Relaxed structures: Hf2TiSnS8

One point defect at a time was put into Hf2TiSnS8: S vacancy (site 8 of 8); Sn-on-S antisite (site 8 of 8); Ti-on-Hf antisite (site 1 of 2). The perfect cell has 36 atoms. Its lattice was held, and the atoms relaxed.

Hf2TiSnS8 (P3m1), relaxed in r2SCAN+D3(BJ):
{"group": "P3m1", "cell": {"a": 3.589, "c": 23.383}, "sites": [["Hf", "1a", 0, 0, 0.2512], ["Hf", "1a", 0, 0, 0.5037], ["S", "1b", "1/3", "2/3", 0.189], ["S", "1b", "1/3", "2/3", 0.4415], ["S", "1b", "1/3", "2/3", 0.6922], ["S", "1b", "1/3", "2/3", 0.9326], ["S", "1c", "2/3", "1/3", 0.0597], ["S", "1c", "2/3", "1/3", 0.3134], ["S", "1c", "2/3", "1/3", 0.5659], ["S", "1c", "2/3", "1/3", 0.8058], ["Sn", "1a", 0, 0, 0.9961], ["Ti", "1a", 0, 0, 0.749]]}

Hf2TiSnS8 (P3m1), relaxed in rVV10:
{"group": "P3m1", "cell": {"a": 3.637, "c": 23.273}, "sites": [["Hf", "1a", 0, 0, 0.4965], ["Hf", "1a", 0, 0, 0.7489], ["S", "1b", "1/3", "2/3", 0.1932], ["S", "1b", "1/3", "2/3", 0.4334], ["S", "1b", "1/3", "2/3", 0.6858], ["S", "1b", "1/3", "2/3", 0.9383], ["S", "1c", "2/3", "1/3", 0.0692], ["S", "1c", "2/3", "1/3", 0.3084], ["S", "1c", "2/3", "1/3", 0.5596], ["S", "1c", "2/3", "1/3", 0.812], ["Sn", "1a", 0, 0, 0.0037], ["Ti", "1a", 0, 0, 0.2509]]}

A neutral S vacancy (site 8 of 8) in Hf2TiSnS8 (P3m1), 36-atom cell, spin-polarized, relaxed in r2SCAN+D3(BJ):
{"group": "P31m", "cell": {"a": 6.216, "c": 23.383}, "sites": [["Hf", "3c", 0, 0.6178, 0.7456], ["Hf", "3c", 0, 0.6665, 0.4966], ["S", "1a", 0, 0, 0.0672], ["S", "1a", 0, 0, 0.3078], ["S", "1a", 0, 0, 0.5591], ["S", "2b", "1/3", "2/3", 0.0668], ["S", "2b", "1/3", "2/3", 0.3078], ["S", "2b", "1/3", "2/3", 0.5594], ["S", "2b", "1/3", "2/3", 0.8135], ["S", "3c", 0, 0.303, 0.688], ["S", "3c", 0, 0.3321, 0.9396], ["S", "3c", 0, 0.3333, 0.4348], ["S", "3c", 0, 0.3334, 0.1938], ["Sn", "3c", 0, 0.6671, 0.0037], ["Ti", "3c", 0, 0.6666, 0.2508]]}

A neutral S vacancy (site 8 of 8) in Hf2TiSnS8 (P3m1), 36-atom cell, spin-polarized, relaxed in rVV10 (doubtful):
{"group": "P31m", "cell": {"a": 6.3, "c": 23.273}, "sites": [["Hf", "3c", 0, 0.6167, 0.7463], ["Hf", "3c", 0, 0.6664, 0.497], ["S", "1a", 0, 0, 0.0686], ["S", "1a", 0, 0, 0.3083], ["S", "1a", 0, 0, 0.5603], ["S", "2b", "1/3", "2/3", 0.0682], ["S", "2b", "1/3", "2/3", 0.3083], ["S", "2b", "1/3", "2/3", 0.5608], ["S", "2b", "1/3", "2/3", 0.8151], ["S", "3c", 0, 0.3016, 0.6878], ["S", "3c", 0, 0.3316, 0.9371], ["S", "3c", 0, 0.3333, 0.4343], ["S", "3c", 0, 0.3334, 0.1927], ["Sn", "3c", 0, 0.6672, 0.0032], ["Ti", "3c", 0, 0.6666, 0.2505]]}

A neutral Sn-on-S antisite (site 8 of 8) in Hf2TiSnS8 (P3m1), 36-atom cell, spin-polarized, relaxed in r2SCAN+D3(BJ):
{"group": "P31m", "cell": {"a": 6.216, "c": 23.383}, "sites": [["Hf", "3c", 0, 0.6479, 0.7517], ["Hf", "3c", 0, 0.6666, 0.4977], ["S", "1a", 0, 0, 0.0604], ["S", "1a", 0, 0, 0.3053], ["S", "1a", 0, 0, 0.5602], ["S", "2b", "1/3", "2/3", 0.0614], ["S", "2b", "1/3", "2/3", 0.3053], ["S", "2b", "1/3", "2/3", 0.5603], ["S", "2b", "1/3", "2/3", 0.8166], ["S", "3c", 0, 0.3238, 0.6918], ["S", "3c", 0, 0.3301, 0.9299], ["S", "3c", 0, 0.3333, 0.4356], ["S", "3c", 0, 0.3336, 0.1912], ["Sn", "1a", 0, 0, 0.8533], ["Sn", "3c", 0, 0.6672, 0.9982], ["Ti", "3c", 0, 0.6667, 0.2484]]}

A neutral Sn-on-S antisite (site 8 of 8) in Hf2TiSnS8 (P3m1), 36-atom cell, spin-polarized, relaxed in rVV10:
{"group": "P31m", "cell": {"a": 6.3, "c": 23.273}, "sites": [["Hf", "3c", 0, 0.643, 0.748], ["Hf", "3c", 0, 0.6666, 0.4965], ["S", "1a", 0, 0, 0.0657], ["S", "1a", 0, 0, 0.3071], ["S", "1a", 0, 0, 0.5599], ["S", "2b", "1/3", "2/3", 0.0672], ["S", "2b", "1/3", "2/3", 0.3072], ["S", "2b", "1/3", "2/3", 0.56], ["S", "2b", "1/3", "2/3", 0.8144], ["S", "3c", 0, 0.3214, 0.6874], ["S", "3c", 0, 0.3317, 0.9294], ["S", "3c", 0, 0.3333, 0.4336], ["S", "3c", 0, 0.3337, 0.1915], ["Sn", "1a", 0, 0, 0.8565], ["Sn", "3c", 0, 0.6673, 0.0018], ["Ti", "3c", 0, 0.6667, 0.2494]]}

A neutral Ti-on-Hf antisite (site 1 of 2) in Hf2TiSnS8 (P3m1), 36-atom cell, relaxed in r2SCAN+D3(BJ):
{"group": "P31m", "cell": {"a": 6.216, "c": 23.383}, "sites": [["Hf", "1a", 0, 0, 0.7476], ["Hf", "2b", "1/3", "2/3", 0.4964], ["Hf", "2b", "1/3", "2/3", 0.7477], ["S", "3c", 0, 0.3225, 0.5566], ["S", "3c", 0, 0.333, 0.3091], ["S", "3c", 0, 0.3332, 0.8099], ["S", "3c", 0, 0.3333, 0.0674], ["S", "3c", 0, 0.6662, 0.1955], ["S", "3c", 0, 0.6665, 0.6854], ["S", "3c", 0, 0.6666, 0.9403], ["S", "3c", 0, 0.6773, 0.4358], ["Sn", "1a", 0, 0, 0.0038], ["Sn", "2b", "1/3", "2/3", 0.0038], ["Ti", "1a", 0, 0, 0.2504], ["Ti", "1a", 0, 0, 0.4959], ["Ti", "2b", "1/3", "2/3", 0.2533]]}

A neutral Ti-on-Hf antisite (site 1 of 2) in Hf2TiSnS8 (P3m1), 36-atom cell, relaxed in rVV10:
{"group": "P31m", "cell": {"a": 6.3, "c": 23.273}, "sites": [["Hf", "1a", 0, 0, 0.7476], ["Hf", "2b", "1/3", "2/3", 0.4967], ["Hf", "2b", "1/3", "2/3", 0.7477], ["S", "3c", 0, 0.3225, 0.5578], ["S", "3c", 0, 0.3327, 0.3098], ["S", "3c", 0, 0.3332, 0.8108], ["S", "3c", 0, 0.3334, 0.0692], ["S", "3c", 0, 0.6654, 0.1945], ["S", "3c", 0, 0.6665, 0.6845], ["S", "3c", 0, 0.6666, 0.9382], ["S", "3c", 0, 0.6773, 0.4352], ["Sn", "1a", 0, 0, 0.0036], ["Sn", "2b", "1/3", "2/3", 0.0037], ["Ti", "1a", 0, 0, 0.2451], ["Ti", "1a", 0, 0, 0.496], ["Ti", "2b", "1/3", "2/3", 0.2558]]}
